Relaxed structures: Ga6AlP2As5

A uniaxial stress strained Ga6AlP2As5 along [0001]. Positive strain is tensile. Indices refer to the conventional cell of the ordered crystal (R3m). The atoms and the rest of the lattice relaxed, so that the only stress is the imposed one.

Ga6AlP2As5 (R3m), -2% uniaxial strain along [0001], relaxed in r2SCAN (VASP):
{"group": "R3m", "cell": {"a": 3.98, "c": 66.599}, "sites": [["Al", "3a", 0, 0, 0.5709], ["As", "3a", 0, 0, 0.107], ["As", "3a", 0, 0, 0.2494], ["As", "3a", 0, 0, 0.392], ["As", "3a", 0, 0, 0.822], ["As", "3a", 0, 0, 0.9645], ["Ga", "3a", 0, 0, 0.001], ["Ga", "3a", 0, 0, 0.1434], ["Ga", "3a", 0, 0, 0.2859], ["Ga", "3a", 0, 0, 0.4284], ["Ga", "3a", 0, 0, 0.7133], ["Ga", "3a", 0, 0, 0.8584], ["P", "3a", 0, 0, 0.5357], ["P", "3a", 0, 0, 0.6782]]}

Ga6AlP2As5 (R3m), -2% uniaxial strain along [0001], relaxed in PBEsol (VASP):
{"group": "R3m", "cell": {"a": 3.977, "c": 66.52}, "sites": [["Al", "3a", 0, 0, 0.5708], ["As", "3a", 0, 0, 0.107], ["As", "3a", 0, 0, 0.2495], ["As", "3a", 0, 0, 0.392], ["As", "3a", 0, 0, 0.822], ["As", "3a", 0, 0, 0.9646], ["Ga", "3a", 0, 0, 0.001], ["Ga", "3a", 0, 0, 0.1434], ["Ga", "3a", 0, 0, 0.286], ["Ga", "3a", 0, 0, 0.4283], ["Ga", "3a", 0, 0, 0.7133], ["Ga", "3a", 0, 0, 0.8584], ["P", "3a", 0, 0, 0.5356], ["P", "3a", 0, 0, 0.6782]]}

Ga6AlP2As5 (R3m), -1% uniaxial strain along [0001], relaxed in r2SCAN (VASP):
{"group": "R3m", "cell": {"a": 3.972, "c": 67.278}, "sites": [["Al", "3a", 0, 0, 0.5709], ["As", "3a", 0, 0, 0.1071], ["As", "3a", 0, 0, 0.2496], ["As", "3a", 0, 0, 0.392], ["As", "3a", 0, 0, 0.8221], ["As", "3a", 0, 0, 0.9646], ["Ga", "3a", 0, 0, 0.0008], ["Ga", "3a", 0, 0, 0.1433], ["Ga", "3a", 0, 0, 0.2858], ["Ga", "3a", 0, 0, 0.4282], ["Ga", "3a", 0, 0, 0.7132], ["Ga", "3a", 0, 0, 0.8583], ["P", "3a", 0, 0, 0.5359], ["P", "3a", 0, 0, 0.6783]]}

Ga6AlP2As5 (R3m), -1% uniaxial strain along [0001], relaxed in PBEsol (VASP):
{"group": "R3m", "cell": {"a": 3.968, "c": 67.199}, "sites": [["Al", "3a", 0, 0, 0.4292], ["As", "3a", 0, 0, 0.0353], ["As", "3a", 0, 0, 0.178], ["As", "3a", 0, 0, 0.608], ["As", "3a", 0, 0, 0.7504], ["As", "3a", 0, 0, 0.893], ["Ga", "3a", 0, 0, 0.1417], ["Ga", "3a", 0, 0, 0.2868], ["Ga", "3a", 0, 0, 0.5718], ["Ga", "3a", 0, 0, 0.7141], ["Ga", "3a", 0, 0, 0.8567], ["Ga", "3a", 0, 0, 0.999], ["P", "3a", 0, 0, 0.3217], ["P", "3a", 0, 0, 0.4643]]}

Ga6AlP2As5 (R3m), +1% uniaxial strain along [0001], relaxed in r2SCAN (VASP):
{"group": "R3m", "cell": {"a": 3.958, "c": 68.638}, "sites": [["Al", "3a", 0, 0, 0.5707], ["As", "3a", 0, 0, 0.1072], ["As", "3a", 0, 0, 0.2497], ["As", "3a", 0, 0, 0.3922], ["As", "3a", 0, 0, 0.8222], ["As", "3a", 0, 0, 0.9648], ["Ga", "3a", 0, 0, 0.0007], ["Ga", "3a", 0, 0, 0.1431], ["Ga", "3a", 0, 0, 0.2857], ["Ga", "3a", 0, 0, 0.4281], ["Ga", "3a", 0, 0, 0.7131], ["Ga", "3a", 0, 0, 0.8581], ["P", "3a", 0, 0, 0.536], ["P", "3a", 0, 0, 0.6785]]}

Ga6AlP2As5 (R3m), +1% uniaxial strain along [0001], relaxed in PBEsol (VASP):
{"group": "R3m", "cell": {"a": 3.953, "c": 68.556}, "sites": [["Al", "3a", 0, 0, 0.5706], ["As", "3a", 0, 0, 0.1072], ["As", "3a", 0, 0, 0.2498], ["As", "3a", 0, 0, 0.3922], ["As", "3a", 0, 0, 0.8222], ["As", "3a", 0, 0, 0.9648], ["Ga", "3a", 0, 0, 0.0008], ["Ga", "3a", 0, 0, 0.1431], ["Ga", "3a", 0, 0, 0.2857], ["Ga", "3a", 0, 0, 0.4281], ["Ga", "3a", 0, 0, 0.713], ["Ga", "3a", 0, 0, 0.8581], ["P", "3a", 0, 0, 0.5358], ["P", "3a", 0, 0, 0.6785]]}

Ga6AlP2As5 (R3m), +2% uniaxial strain along [0001], relaxed in r2SCAN (VASP):
{"group": "R3m", "cell": {"a": 3.952, "c": 69.317}, "sites": [["Al", "3a", 0, 0, 0.5706], ["As", "3a", 0, 0, 0.1073], ["As", "3a", 0, 0, 0.2498], ["As", "3a", 0, 0, 0.3923], ["As", "3a", 0, 0, 0.8222], ["As", "3a", 0, 0, 0.9648], ["Ga", "3a", 0, 0, 0.0007], ["Ga", "3a", 0, 0, 0.1431], ["Ga", "3a", 0, 0, 0.2856], ["Ga", "3a", 0, 0, 0.4281], ["Ga", "3a", 0, 0, 0.713], ["Ga", "3a", 0, 0, 0.8581], ["P", "3a", 0, 0, 0.536], ["P", "3a", 0, 0, 0.6785]]}

Ga6AlP2As5 (R3m), +2% uniaxial strain along [0001], relaxed in PBEsol (VASP):
{"group": "R3m", "cell": {"a": 3.946, "c": 69.235}, "sites": [["Al", "3a", 0, 0, 0.4295], ["As", "3a", 0, 0, 0.0351], ["As", "3a", 0, 0, 0.1778], ["As", "3a", 0, 0, 0.6078], ["As", "3a", 0, 0, 0.7501], ["As", "3a", 0, 0, 0.8927], ["Ga", "3a", 0, 0, 0.1419], ["Ga", "3a", 0, 0, 0.287], ["Ga", "3a", 0, 0, 0.572], ["Ga", "3a", 0, 0, 0.7143], ["Ga", "3a", 0, 0, 0.857], ["Ga", "3a", 0, 0, 0.9993], ["P", "3a", 0, 0, 0.3215], ["P", "3a", 0, 0, 0.4641]]}

Ga6AlP2As5 (R3m), +2% uniaxial strain along [0001], relaxed in SCAN (VASP):
{"group": "R3m", "cell": {"a": 3.952, "c": 69.275}, "sites": [["Al", "3a", 0, 0, 0.4294], ["As", "3a", 0, 0, 0.0353], ["As", "3a", 0, 0, 0.1778], ["As", "3a", 0, 0, 0.6077], ["As", "3a", 0, 0, 0.7503], ["As", "3a", 0, 0, 0.8927], ["Ga", "3a", 0, 0, 0.1419], ["Ga", "3a", 0, 0, 0.2869], ["Ga", "3a", 0, 0, 0.5719], ["Ga", "3a", 0, 0, 0.7145], ["Ga", "3a", 0, 0, 0.8569], ["Ga", "3a", 0, 0, 0.9993], ["P", "3a", 0, 0, 0.3215], ["P", "3a", 0, 0, 0.464]]}

Ga6AlP2As5 (R3m), +2% uniaxial strain along [0001], other dimensions held, relaxed in r2SCAN (VASP):
{"group": "R3m", "cell": {"a": 3.965, "c": 69.317}, "sites": [["Al", "3a", 0, 0, 0.5706], ["As", "3a", 0, 0, 0.1073], ["As", "3a", 0, 0, 0.2497], ["As", "3a", 0, 0, 0.3922], ["As", "3a", 0, 0, 0.8222], ["As", "3a", 0, 0, 0.9648], ["Ga", "3a", 0, 0, 0.0007], ["Ga", "3a", 0, 0, 0.1431], ["Ga", "3a", 0, 0, 0.2856], ["Ga", "3a", 0, 0, 0.4281], ["Ga", "3a", 0, 0, 0.713], ["Ga", "3a", 0, 0, 0.8581], ["P", "3a", 0, 0, 0.536], ["P", "3a", 0, 0, 0.6785]]}

Ga6AlP2As5 (R3m), +2% uniaxial strain along [0001], other dimensions held, relaxed in PBEsol (VASP):
{"group": "R3m", "cell": {"a": 3.961, "c": 69.235}, "sites": [["Al", "3a", 0, 0, 0.4294], ["As", "3a", 0, 0, 0.0351], ["As", "3a", 0, 0, 0.1778], ["As", "3a", 0, 0, 0.6078], ["As", "3a", 0, 0, 0.7502], ["As", "3a", 0, 0, 0.8928], ["Ga", "3a", 0, 0, 0.1419], ["Ga", "3a", 0, 0, 0.287], ["Ga", "3a", 0, 0, 0.572], ["Ga", "3a", 0, 0, 0.7143], ["Ga", "3a", 0, 0, 0.8569], ["Ga", "3a", 0, 0, 0.9992], ["P", "3a", 0, 0, 0.3215], ["P", "3a", 0, 0, 0.4641]]}
